Sr4RuN4 (C2/c)

This crystal was built from Ca4TiN4 (P-1) by replacing Ti by Ru, then replacing Ca by Sr.

Structure relaxed by r2SCAN in our DFT code. Relaxed separately: PBEsol (our DFT code) and the machine-learned potential SevenNet-0.

Computing times, on virtual CPUs of a shared AMD EPYC server
Method | k-points | One run
r2SCAN (our DFT code) | 6×6×4 | 2 min on 1 CPU
PBEsol (our DFT code) | 6×6×4 | 2.1 min on 1 CPU
MS0 (VASP) | 6×6×4 | not given
r2SCAN+SOC (our DFT code) | 6×6×4 | 3.1 min on 4 CPUs
HSE06 (our DFT code) | 6×6×4 | 1.9 min on 8 CPUs
SevenNet-0 | n/a | under 1 s on 1 CPU
One run is the wall time to compute the 18-atom cell from scratch, at fixed geometry with those k-points, plus any analysis of its bands, orbitals and charges, which differs between methods.

An atom moved by 1.0 Å as the cell relaxed, so its bonds may not be those that it was built with. The cell's proportions changed by 24% as it relaxed. The density of states is a broadened average over interpolated bands, and can be 20% or more from the value at the Fermi level itself.

The crystal is monoclinic (C2/c). Its primitive cell in POSCAR format:
Sr4RuN4
1.0
6.9193 0.3417 -0.4001
2.8891 5.9901 -0.3164
1.5122 2.3831 8.0855
N Sr Ru
8 8 2
Direct
0.0231 0.2894 0.894
0.9769 0.7106 0.106
0.0231 0.1875 0.606
0.9769 0.8125 0.394
0.4241 0.2849 0.6626
0.5759 0.7151 0.3374
0.4241 0.791 0.8374
0.5759 0.209 0.1626
0.2123 0.3765 0.3701
0.7877 0.6235 0.6299
0.2123 0.9112 0.1299
0.7877 0.0888 0.8701
0.2668 0.7697 0.5562
0.7332 0.2303 0.4438
0.2668 0.4635 0.9438
0.7332 0.5365 0.0562
0.2637 0.1181 0.75
0.7363 0.8819 0.25

Property | Method and value
Formation energy (eV/atom) | r2SCAN gives −0.574, PBEsol gives −0.531, SevenNet-0 gives −0.485
Volume per atom (Å³) | r2SCAN gives 18.50, PBEsol gives 18.13, SevenNet-0 gives 18.94
Density of states within 0.4 eV of E_F (states/eV per atom) | r2SCAN gives 0.41, PBEsol gives 0.48

It has no band gap in r2SCAN.

At 0 K, r2SCAN finds no imaginary vibration at the zone centre, though SevenNet-0 finds it unstable against strain.